Relaxed structures: Ca2InVO6

In Ca2InVO6, every In atom was replaced by Sc, Ga or Sb. Each began in the structure of Ca2InVO6, and the atoms and the lattice relaxed within its symmetry.

Ca2GaVO6 (P21/c), held on the lattice of Ca2InVO6, relaxed in PBE (VASP):
{"group": "P2_1/c", "cell": {"a": 8.155, "b": 5.385, "c": 5.627, "beta": 90.54}, "sites": [["Ca", "4e", 0.2364, 0.5204, 0.5534], ["Ga", "2c", 0, 0, 0.5], ["O", "4e", 0.0425, 0.7127, 0.2949], ["O", "4e", 0.2792, 0.0813, 0.4854], ["O", "4e", 0.4556, 0.7319, 0.2804], ["V", "2d", 0.5, 0, 0.5]]}
